Relaxed structures: TiTaRuCo

The amount of Ni in TiTaRuCo was varied, by putting it in place of one Co atom in cells of 32 and 16 atoms. In each cell the atoms and the lattice relaxed.

TiTaRuCo (P4mm), spin-polarized, relaxed in PBEsol (VASP):
{"group": "P4mm", "cell": {"a": 3.039, "c": 6.103}, "sites": [["Co", "1b", 0.5, 0.5, 0.2407], ["Ru", "1b", 0.5, 0.5, 0.7586], ["Ta", "1a", 0, 0, 0.4925], ["Ti", "1a", 0, 0, 0.0082]]}

Ni substituting for Co in TiTaRuCo (P4mm), 12.5% Ni, spin-polarized, relaxed in PBEsol (VASP):
{"group": "I4mm", "cell": {"a": 8.58, "c": 12.226}, "sites": [["Co", "2a", 0, 0, 0.6289], ["Co", "4b", 0, 0.5, 0.1219], ["Co", "8c", 0.2416, 0.2416, 0.6214], ["Ni", "2a", 0, 0, 0.0972], ["Ru", "2a", 0, 0, 0.3897], ["Ru", "2a", 0, 0, 0.8729], ["Ru", "4b", 0, 0.5, 0.3794], ["Ru", "8c", 0.2494, 0.2494, 0.8801], ["Ta", "8d", 0, 0.238, 0.2445], ["Ta", "8d", 0, 0.2566, 0.7471], ["Ti", "8d", 0, 0.2499, 0.5045], ["Ti", "8d", 0, 0.2524, 0.0046]]}

Ni substituting for Co in TiTaRuCo (P4mm), 25% Ni, spin-polarized, relaxed in PBEsol (VASP):
{"group": "I4mm", "cell": {"a": 6.055, "c": 12.314}, "sites": [["Co", "2a", 0, 0, 0.8751], ["Co", "4b", 0, 0.5, 0.372], ["Ni", "2a", 0, 0, 0.3545], ["Ru", "2a", 0, 0, 0.1266], ["Ru", "2a", 0, 0, 0.6338], ["Ru", "4b", 0, 0.5, 0.1307], ["Ta", "8c", 0.2465, 0.2465, 0.4967], ["Ti", "8c", 0.2494, 0.2494, 0.7544]]}
